Relaxed structures: MgZn2SeTe2

A uniaxial stress strained MgZn2SeTe2 along [0001]. Positive strain is tensile. Indices refer to the conventional cell of the ordered crystal (P3m1). The atoms and the rest of the lattice relaxed, so that the only stress is the imposed one.

MgZn2SeTe2 (P3m1), relaxed in LDA (GPAW):
{"group": "P3m1", "cell": {"a": 4.199, "c": 10.394}, "sites": [["Mg", "1a", 0, 0, 0.1841], ["Se", "1a", 0, 0, 0.4287], ["Te", "1b", "1/3", "2/3", 0.7425], ["Te", "1c", "2/3", "1/3", 0.074], ["Zn", "1b", "1/3", "2/3", 0.4942], ["Zn", "1c", "2/3", "1/3", 0.8265]]}

MgZn2SeTe2 (P3m1), relaxed in revTPSS (VASP):
{"group": "P3m1", "cell": {"a": 4.284, "c": 10.558}, "sites": [["Mg", "1a", 0, 0, 0.1836], ["Se", "1a", 0, 0, 0.4274], ["Te", "1b", "1/3", "2/3", 0.7426], ["Te", "1c", "2/3", "1/3", 0.0756], ["Zn", "1b", "1/3", "2/3", 0.4936], ["Zn", "1c", "2/3", "1/3", 0.8272]]}

MgZn2SeTe2 (P3m1), relaxed in MS-PBEl (VASP):
{"group": "P3m1", "cell": {"a": 4.328, "c": 10.574}, "sites": [["Mg", "1a", 0, 0, 0.1828], ["Se", "1a", 0, 0, 0.4268], ["Te", "1b", "1/3", "2/3", 0.7432], ["Te", "1c", "2/3", "1/3", 0.0774], ["Zn", "1b", "1/3", "2/3", 0.4914], ["Zn", "1c", "2/3", "1/3", 0.8283]]}

MgZn2SeTe2 (P3m1), +1.2% uniaxial strain along [0001], relaxed in r2SCAN (VASP):
{"group": "P3m1", "cell": {"a": 4.275, "c": 10.695}, "sites": [["Mg", "1a", 0, 0, 0.1837], ["Se", "1a", 0, 0, 0.4253], ["Te", "1b", "1/3", "2/3", 0.7421], ["Te", "1c", "2/3", "1/3", 0.0759], ["Zn", "1b", "1/3", "2/3", 0.4946], ["Zn", "1c", "2/3", "1/3", 0.8285]]}

MgZn2SeTe2 (P3m1), +1.2% uniaxial strain along [0001], relaxed in PBEsol (VASP):
{"group": "P3m1", "cell": {"a": 4.247, "c": 10.657}, "sites": [["Mg", "1a", 0, 0, 0.1844], ["Se", "1a", 0, 0, 0.4271], ["Te", "1b", "1/3", "2/3", 0.7419], ["Te", "1c", "2/3", "1/3", 0.0741], ["Zn", "1b", "1/3", "2/3", 0.4948], ["Zn", "1c", "2/3", "1/3", 0.8278]]}

MgZn2SeTe2 (P3m1), +1.2% uniaxial strain along [0001], relaxed in LDA (GPAW):
{"group": "P3m1", "cell": {"a": 4.185, "c": 10.52}, "sites": [["Mg", "1a", 0, 0, 0.1846], ["Se", "1a", 0, 0, 0.4278], ["Te", "1b", "1/3", "2/3", 0.7419], ["Te", "1c", "2/3", "1/3", 0.073], ["Zn", "1b", "1/3", "2/3", 0.4954], ["Zn", "1c", "2/3", "1/3", 0.8274]]}

MgZn2SeTe2 (P3m1), +1.2% uniaxial strain along [0001], relaxed in revTPSS (VASP):
{"group": "P3m1", "cell": {"a": 4.27, "c": 10.685}, "sites": [["Mg", "1a", 0, 0, 0.1841], ["Se", "1a", 0, 0, 0.4265], ["Te", "1b", "1/3", "2/3", 0.742], ["Te", "1c", "2/3", "1/3", 0.0746], ["Zn", "1b", "1/3", "2/3", 0.4947], ["Zn", "1c", "2/3", "1/3", 0.8281]]}

MgZn2SeTe2 (P3m1), +1.2% uniaxial strain along [0001], relaxed in MS-PBEl (VASP):
{"group": "P3m1", "cell": {"a": 4.314, "c": 10.701}, "sites": [["Mg", "1a", 0, 0, 0.1824], ["Se", "1a", 0, 0, 0.4258], ["Te", "1b", "1/3", "2/3", 0.7431], ["Te", "1c", "2/3", "1/3", 0.0749], ["Zn", "1b", "1/3", "2/3", 0.4959], ["Zn", "1c", "2/3", "1/3", 0.8279]]}

MgZn2SeTe2 (P3m1), +2.4% uniaxial strain along [0001], relaxed in r2SCAN (VASP):
{"group": "P3m1", "cell": {"a": 4.263, "c": 10.822}, "sites": [["Mg", "1a", 0, 0, 0.1842], ["Se", "1a", 0, 0, 0.4247], ["Te", "1b", "1/3", "2/3", 0.7415], ["Te", "1c", "2/3", "1/3", 0.0751], ["Zn", "1b", "1/3", "2/3", 0.4953], ["Zn", "1c", "2/3", "1/3", 0.8293]]}

MgZn2SeTe2 (P3m1), +2.4% uniaxial strain along [0001], relaxed in PBEsol (VASP):
{"group": "P3m1", "cell": {"a": 4.234, "c": 10.783}, "sites": [["Mg", "1a", 0, 0, 0.1849], ["Se", "1a", 0, 0, 0.4264], ["Te", "1b", "1/3", "2/3", 0.7413], ["Te", "1c", "2/3", "1/3", 0.0732], ["Zn", "1b", "1/3", "2/3", 0.4957], ["Zn", "1c", "2/3", "1/3", 0.8286]]}

MgZn2SeTe2 (P3m1), +2.4% uniaxial strain along [0001], relaxed in LDA (GPAW):
{"group": "P3m1", "cell": {"a": 4.172, "c": 10.645}, "sites": [["Mg", "1a", 0, 0, 0.185], ["Se", "1a", 0, 0, 0.4271], ["Te", "1b", "1/3", "2/3", 0.7413], ["Te", "1c", "2/3", "1/3", 0.072], ["Zn", "1b", "1/3", "2/3", 0.4965], ["Zn", "1c", "2/3", "1/3", 0.8282]]}

MgZn2SeTe2 (P3m1), +2.4% uniaxial strain along [0001], relaxed in revTPSS (VASP):
{"group": "P3m1", "cell": {"a": 4.257, "c": 10.812}, "sites": [["Mg", "1a", 0, 0, 0.1846], ["Se", "1a", 0, 0, 0.4257], ["Te", "1b", "1/3", "2/3", 0.7414], ["Te", "1c", "2/3", "1/3", 0.0737], ["Zn", "1b", "1/3", "2/3", 0.4958], ["Zn", "1c", "2/3", "1/3", 0.8289]]}

MgZn2SeTe2 (P3m1), +2.4% uniaxial strain along [0001], relaxed in MS-PBEl (VASP):
{"group": "P3m1", "cell": {"a": 4.303, "c": 10.828}, "sites": [["Mg", "1a", 0, 0, 0.1829], ["Se", "1a", 0, 0, 0.4247], ["Te", "1b", "1/3", "2/3", 0.7424], ["Te", "1c", "2/3", "1/3", 0.0746], ["Zn", "1b", "1/3", "2/3", 0.4956], ["Zn", "1c", "2/3", "1/3", 0.8298]]}

MgZn2SeTe2 (P3m1), +3.6% uniaxial strain along [0001], relaxed in r2SCAN (VASP):
{"group": "P3m1", "cell": {"a": 4.25, "c": 10.949}, "sites": [["Mg", "1a", 0, 0, 0.1844], ["Se", "1a", 0, 0, 0.4239], ["Te", "1b", "1/3", "2/3", 0.741], ["Te", "1c", "2/3", "1/3", 0.0743], ["Zn", "1b", "1/3", "2/3", 0.4962], ["Zn", "1c", "2/3", "1/3", 0.8301]]}

MgZn2SeTe2 (P3m1), +3.6% uniaxial strain along [0001], relaxed in PBEsol (VASP):
{"group": "P3m1", "cell": {"a": 4.222, "c": 10.91}, "sites": [["Mg", "1a", 0, 0, 0.1851], ["Se", "1a", 0, 0, 0.4257], ["Te", "1b", "1/3", "2/3", 0.7408], ["Te", "1c", "2/3", "1/3", 0.0723], ["Zn", "1b", "1/3", "2/3", 0.4967], ["Zn", "1c", "2/3", "1/3", 0.8294]]}

MgZn2SeTe2 (P3m1), +3.6% uniaxial strain along [0001], relaxed in LDA (GPAW):
{"group": "P3m1", "cell": {"a": 4.16, "c": 10.769}, "sites": [["Mg", "1a", 0, 0, 0.1853], ["Se", "1a", 0, 0, 0.4264], ["Te", "1b", "1/3", "2/3", 0.7408], ["Te", "1c", "2/3", "1/3", 0.0711], ["Zn", "1b", "1/3", "2/3", 0.4974], ["Zn", "1c", "2/3", "1/3", 0.829]]}

MgZn2SeTe2 (P3m1), +3.6% uniaxial strain along [0001], relaxed in revTPSS (VASP):
{"group": "P3m1", "cell": {"a": 4.244, "c": 10.939}, "sites": [["Mg", "1a", 0, 0, 0.1849], ["Se", "1a", 0, 0, 0.4249], ["Te", "1b", "1/3", "2/3", 0.7409], ["Te", "1c", "2/3", "1/3", 0.0729], ["Zn", "1b", "1/3", "2/3", 0.4966], ["Zn", "1c", "2/3", "1/3", 0.8298]]}

MgZn2SeTe2 (P3m1), +3.6% uniaxial strain along [0001], relaxed in MS-PBEl (VASP):
{"group": "P3m1", "cell": {"a": 4.291, "c": 10.955}, "sites": [["Mg", "1a", 0, 0, 0.1835], ["Se", "1a", 0, 0, 0.4241], ["Te", "1b", "1/3", "2/3", 0.7418], ["Te", "1c", "2/3", "1/3", 0.0741], ["Zn", "1b", "1/3", "2/3", 0.4957], ["Zn", "1c", "2/3", "1/3", 0.8308]]}

MgZn2SeTe2 (P3m1), +3.6% uniaxial strain along [0001], other dimensions held, relaxed in r2SCAN (VASP):
{"group": "P3m1", "cell": {"a": 4.288, "c": 10.949}, "sites": [["Mg", "1a", 0, 0, 0.1838], ["Se", "1a", 0, 0, 0.4241], ["Te", "1b", "1/3", "2/3", 0.7415], ["Te", "1c", "2/3", "1/3", 0.075], ["Zn", "1b", "1/3", "2/3", 0.4958], ["Zn", "1c", "2/3", "1/3", 0.8297]]}

MgZn2SeTe2 (P3m1), +3.6% uniaxial strain along [0001], other dimensions held, relaxed in PBEsol (VASP):
{"group": "P3m1", "cell": {"a": 4.261, "c": 10.91}, "sites": [["Mg", "1a", 0, 0, 0.1844], ["Se", "1a", 0, 0, 0.4259], ["Te", "1b", "1/3", "2/3", 0.7414], ["Te", "1c", "2/3", "1/3", 0.073], ["Zn", "1b", "1/3", "2/3", 0.4965], ["Zn", "1c", "2/3", "1/3", 0.8289]]}

MgZn2SeTe2 (P3m1), +3.6% uniaxial strain along [0001], other dimensions held, relaxed in LDA (GPAW):
{"group": "P3m1", "cell": {"a": 4.199, "c": 10.769}, "sites": [["Mg", "1a", 0, 0, 0.1845], ["Se", "1a", 0, 0, 0.4267], ["Te", "1b", "1/3", "2/3", 0.7414], ["Te", "1c", "2/3", "1/3", 0.0717], ["Zn", "1b", "1/3", "2/3", 0.4972], ["Zn", "1c", "2/3", "1/3", 0.8284]]}

MgZn2SeTe2 (P3m1), +3.6% uniaxial strain along [0001], other dimensions held, relaxed in revTPSS (VASP):
{"group": "P3m1", "cell": {"a": 4.284, "c": 10.939}, "sites": [["Mg", "1a", 0, 0, 0.1842], ["Se", "1a", 0, 0, 0.4251], ["Te", "1b", "1/3", "2/3", 0.7415], ["Te", "1c", "2/3", "1/3", 0.0736], ["Zn", "1b", "1/3", "2/3", 0.4963], ["Zn", "1c", "2/3", "1/3", 0.8293]]}

MgZn2SeTe2 (P3m1), +3.6% uniaxial strain along [0001], other dimensions held, relaxed in MS-PBEl (VASP):
{"group": "P3m1", "cell": {"a": 4.328, "c": 10.955}, "sites": [["Mg", "1a", 0, 0, 0.1829], ["Se", "1a", 0, 0, 0.4241], ["Te", "1b", "1/3", "2/3", 0.7423], ["Te", "1c", "2/3", "1/3", 0.0752], ["Zn", "1b", "1/3", "2/3", 0.4945], ["Zn", "1c", "2/3", "1/3", 0.831]]}
